Crystal record: CoRhPt4 (Cmmm)

This crystal was built from RhPt2 (I4/mmm) by making a 1 + 1 superlattice of Rh and Co (110) planes ({100} on the underlying cubic axes).

How was it computed?
r2SCAN: meta-GGA DFT (VASP), gave the structure
PBEsol: plane-wave DFT (VASP), relaxed for itself
PET-OMat-S: machine-learned potential, relaxed for itself

Computing times, on virtual CPUs of a shared Intel Xeon server
Method | k-points | One run
r2SCAN (VASP) | 10×10×10 | not given
PBEsol (VASP) | 10×10×10 | not given
MS-B86bl (VASP) | 10×10×10 | not given
PET-OMat-S | n/a | under 1 s on 1 CPU
PBEsol+DMFT (w2dynamics) | 10×10×10 | 14 min on 8 CPUs
One run is the wall time to compute the 6-atom cell from scratch, at fixed geometry with those k-points, plus any analysis of its bands, orbitals and charges, which differs between methods. DMFT's k-points and times are for primitive cells, which can have fewer atoms, and one run covers its bands and all the iterations of its loop.

r2SCAN tends to overstate a metal's moments. Bulk CoRhPt4 (1 + 1 superlattice) was computed with parallel spins. At its relaxed geometry under PBEsol, one antiparallel start ends within 15 meV per magnetic atom, so the true order is left open.

Where are the atoms?
data_CoRhPt4
_symmetry_space_group_name_H-M 'Cmmm'
_symmetry_Int_Tables_number 65
_cell_length_a 3.849
_cell_length_b 11.715
_cell_length_c 3.861
_cell_angle_alpha 90
_cell_angle_beta 90
_cell_angle_gamma 90
loop_
_atom_site_label
_atom_site_fract_x
_atom_site_fract_y
_atom_site_fract_z
Co1 0 0 0
Rh1 0 0.5 0.5
Pt1 0 0.3411 0
Pt2 0 0.1623 0.5

What does the calculation predict?
Property | Method and value
Formation energy (eV/atom) | r2SCAN gives −0.102, PBEsol gives −0.046, PET-OMat-S gives −0.059
Spin moment per atom (μB) | r2SCAN gives 0.68, PBEsol gives 0.56
Volume per atom (Å³) | r2SCAN gives 14.51, PBEsol gives 14.12, PET-OMat-S gives 14.69
Bulk modulus (GPa) | PET-OMat-S gives 211

It has no band gap in r2SCAN, and the states at the Fermi level are mainly Pt d and Rh d. r2SCAN in the program GPAW has no result, as it didn't converge within the allowed steps. Dynamical mean-field theory (PBEsol+DMFT in w2dynamics; U = 7.3 eV and J = 0.88 eV on Co d; U = 4.5 eV and J = 0.67 eV on Rh d) describes the paramagnet at 600 K. Such results depend on U and J. The paramagnet is a metal whose quasiparticles are damped, so its mass enhancement is rough. It has a mass enhancement of 2.4 and unscreened d moments of up to 1.7 μB.

What is known of its stability?
At 0 K, PET-OMat-S finds no imaginary vibration in a supercell of 48 atoms.